Relaxed structures: SiO2

In SiO2, one Si atom in 12 (site 2 of 2) was replaced by Mg or Pb. All runs used one cell of 36 atoms, in which the atoms and the lattice relaxed.

Mg substituting for Si (site 2 of 2) in SiO2 (P-1), 1 in 12, spin-polarized, relaxed in r2SCAN (VASP):
36
Lattice="7.0239 2.5928 -0.0319 -1.4036 -2.5599 -6.7812 0.0985 10.104 0.0288" pbc="T T T"
O 3.888 3.818 -6.572
O 4.367 9.142 -6.451
Si 0.057 -1.278 -5.534
O 4.876 5.935 -5.476
O 2.918 0.974 -5.318
Mg -0.364 3.978 -5.279
Si 3.759 4.781 -5.287
Si 4.248 0.053 -5.224
O 0.365 0.27 -5.199
O 5.541 1.016 -5.193
O 2.399 5.651 -5.209
O 1.036 2.766 -4.711
O -0.154 5.725 -4.69
Si 1.513 1.219 -4.562
O 1.205 7.951 -4.611
Si 1.236 6.358 -4.281
O 3.988 3.904 -3.964
O 4.247 9.292 -3.853
O 1.679 0.969 -2.972
O 1.625 6.06 -2.733
Si 4.277 3.802 -2.383
Si 4.465 9 -2.298
O 4.876 7.45 -2.154
O 4.818 2.322 -2.085
O 5.406 4.886 -1.946
O 5.623 9.942 -1.655
O 2.899 4.042 -1.581
O 0.444 9.218 -1.634
Si 1.746 10.168 -1.603
O 0.281 4.058 -1.518
Si 1.602 5.001 -1.504
O 3.065 9.243 -1.532
Si 5.733 6.351 -1.352
Si 5.948 11.474 -1.254
O 1.649 1.024 -0.336
O 1.675 5.899 -0.163

Mg substituting for Si (site 2 of 2) in SiO2 (P-1), 1 in 12, spin-polarized, relaxed in PBEsol (VASP):
36
Lattice="7.1011 2.6215 -0.0163 -1.4175 -2.6341 -6.8737 0.0696 10.2981 0.0727" pbc="T T T"
O 3.916 3.849 -6.597
O 4.349 9.353 -6.442
Si 0.109 -1.378 -5.622
O 4.951 5.994 -5.522
Mg -0.349 3.929 -5.388
O 0.481 0.159 -5.28
O 3.01 1.003 -5.271
O 5.649 1.008 -5.266
Si 3.833 4.861 -5.325
O 2.437 5.708 -5.27
Si 4.335 0.06 -5.244
O -0.137 5.721 -4.867
O 1.013 2.706 -4.787
O 1.189 7.988 -4.654
Si 1.544 1.185 -4.595
Si 1.23 6.38 -4.377
O 4.029 3.973 -3.986
O 4.373 9.475 -3.825
O 1.642 0.95 -2.986
O 1.54 6.07 -2.803
Si 4.288 3.916 -2.392
Si 4.487 9.224 -2.239
O 4.901 2.462 -2.054
O 4.957 7.692 -2.051
O 5.34 5.074 -1.941
O 2.866 4.074 -1.624
O 0.394 9.394 -1.551
O 3.023 9.383 -1.561
Si 1.712 10.335 -1.569
O 0.244 4.081 -1.501
Si 1.563 5.035 -1.546
O 5.561 10.233 -1.55
Si 5.747 6.504 -1.298
Si 5.948 11.759 -1.159
O 1.71 1.003 -0.342
O 1.67 5.973 -0.229

Pb substituting for Si (site 2 of 2) in SiO2 (P-1), 1 in 12, relaxed in r2SCAN (VASP):
36
Lattice="6.951 2.4862 0.0209 -1.4209 -2.5082 -6.9076 -0.0138 9.984 0.0203" pbc="T T T"
O 3.574 4.023 -6.411
O 3.753 9.184 -6.408
Pb 0.051 3.721 -6.023
O 0.375 5.713 -5.834
Si 0.081 -1.246 -5.675
O 5.008 6.129 -5.727
O 5.445 1.031 -5.459
O 0.471 0.299 -5.381
Si 3.989 5.015 -5.185
Si 4.179 0.082 -5.135
O 2.935 1.022 -4.738
O 2.742 5.884 -4.655
O 0.908 7.845 -4.565
O 0.981 2.759 -4.495
Si 1.184 6.247 -4.537
Si 1.378 1.196 -4.364
O 4.578 4.127 -3.965
O 4.524 9.107 -3.866
O 0.662 5.474 -3.209
O 1.114 0.821 -2.823
Si 4.199 3.727 -2.439
O 2.578 3.716 -2.306
Si 4.288 8.799 -2.299
O 4.756 2.253 -2.1
Si 1.315 4.672 -1.953
O 4.744 7.279 -2.044
O 2.732 8.956 -1.907
Si 1.482 9.895 -1.526
O 4.933 4.746 -1.411
O 5.165 9.78 -1.357
O 0.114 3.863 -1.21
O 0.198 8.972 -1.217
O 1.987 5.814 -1.012
Si 5.439 6.23 -1.04
Si 5.554 11.307 -1.025
O 1.876 0.875 -0.295

Pb substituting for Si (site 2 of 2) in SiO2 (P-1), 1 in 12, relaxed in PBEsol (VASP):
36
Lattice="6.995 2.503 0.013 -1.4157 -2.5424 -6.9566 -0.0343 10.1082 0.0291" pbc="T T T"
O 3.619 4.05 -6.45
O 3.787 9.275 -6.441
Pb 0.043 3.721 -6.066
O 0.377 5.722 -5.899
O 5.04 6.188 -5.751
Si 0.103 -1.31 -5.707
O 5.502 1.005 -5.487
O 0.5 0.238 -5.396
Si 4.22 0.062 -5.173
Si 4.019 5.053 -5.219
O 2.974 1.026 -4.806
O 2.759 5.921 -4.698
O 0.99 2.742 -4.554
Si 1.185 6.266 -4.595
O 0.913 7.873 -4.611
Si 1.41 1.175 -4.41
O 4.602 4.161 -3.988
O 4.516 9.209 -3.88
O 0.651 5.502 -3.256
O 1.173 0.84 -2.847
Si 4.212 3.803 -2.447
O 2.583 3.78 -2.312
Si 4.294 8.934 -2.296
O 4.774 2.328 -2.083
Si 1.309 4.738 -1.968
O 4.776 7.416 -2.024
O 2.731 9.061 -1.89
Si 1.481 10.024 -1.53
O 4.941 4.852 -1.438
O 5.171 9.948 -1.379
O 0.108 3.922 -1.214
O 0.173 9.116 -1.24
O 1.956 5.913 -1.033
Si 5.468 6.332 -1.046
Si 5.568 11.477 -1.031
O 1.887 0.877 -0.295
